Relaxed structures: BaSr2Ca3

In BaSr2Ca3, one Sr atom in 8 was replaced by Mg or Y. All runs used one cell of 24 atoms, in which the atoms and the lattice relaxed.

Mg substituting for Sr in BaSr2Ca3 (P4/mmm), 1 in 8, relaxed in r2SCAN:
{"group": "I4mm", "cell": {"a": 9.278, "c": 27.815}, "sites": [["Ba", "2a", 0, 0, 0.5122], ["Ba", "2a", 0, 0, 0.992], ["Ba", "4b", 0, 0.5, 0.0017], ["Ca", "8c", 0.2213, 0.2213, 0.0958], ["Ca", "8c", 0.2314, 0.2314, 0.2444], ["Ca", "8c", 0.2447, 0.2447, 0.4098], ["Mg", "2a", 0, 0, 0.1734], ["Sr", "2a", 0, 0, 0.3311], ["Sr", "2a", 0, 0, 0.668], ["Sr", "2a", 0, 0, 0.8246], ["Sr", "4b", 0, 0.5, 0.1691], ["Sr", "4b", 0, 0.5, 0.3286]]}

Mg substituting for Sr in BaSr2Ca3 (P4/mmm), 1 in 8, relaxed in PBEsol:
{"group": "I4mm", "cell": {"a": 9.081, "c": 26.711}, "sites": [["Ba", "2a", 0, 0, 0.5095], ["Ba", "2a", 0, 0, 0.9945], ["Ba", "4b", 0, 0.5, 0.0015], ["Ca", "8c", 0.2266, 0.2266, 0.0931], ["Ca", "8c", 0.2325, 0.2325, 0.2449], ["Ca", "8c", 0.2473, 0.2473, 0.412], ["Mg", "2a", 0, 0, 0.1705], ["Sr", "2a", 0, 0, 0.3327], ["Sr", "2a", 0, 0, 0.6676], ["Sr", "2a", 0, 0, 0.826], ["Sr", "4b", 0, 0.5, 0.1683], ["Sr", "4b", 0, 0.5, 0.3298]]}

Y substituting for Sr in BaSr2Ca3 (P4/mmm), 1 in 8, relaxed in r2SCAN:
{"group": "I4mm", "cell": {"a": 9.353, "c": 27.365}, "sites": [["Ba", "2a", 0, 0, 0.5067], ["Ba", "2a", 0, 0, 0.9988], ["Ba", "4b", 0, 0.5, 0.0017], ["Ca", "8c", 0.2319, 0.2319, 0.0936], ["Ca", "8c", 0.2383, 0.2383, 0.2458], ["Ca", "8c", 0.2499, 0.2499, 0.9106], ["Sr", "2a", 0, 0, 0.3303], ["Sr", "2a", 0, 0, 0.6674], ["Sr", "2a", 0, 0, 0.8249], ["Sr", "4b", 0, 0.5, 0.1692], ["Sr", "4b", 0, 0.5, 0.3293], ["Y", "2a", 0, 0, 0.1713]]}

Y substituting for Sr in BaSr2Ca3 (P4/mmm), 1 in 8, relaxed in PBEsol:
{"group": "I4mm", "cell": {"a": 8.956, "c": 27.316}, "sites": [["Ba", "2a", 0, 0, 0.5073], ["Ba", "2a", 0, 0, 0.9994], ["Ba", "4b", 0, 0.5, 0.0022], ["Ca", "8c", 0.2339, 0.2339, 0.0922], ["Ca", "8c", 0.2368, 0.2368, 0.2455], ["Ca", "8c", 0.2495, 0.2495, 0.4123], ["Sr", "2a", 0, 0, 0.3309], ["Sr", "2a", 0, 0, 0.6675], ["Sr", "2a", 0, 0, 0.8256], ["Sr", "4b", 0, 0.5, 0.1683], ["Sr", "4b", 0, 0.5, 0.3296], ["Y", "2a", 0, 0, 0.1693]]}
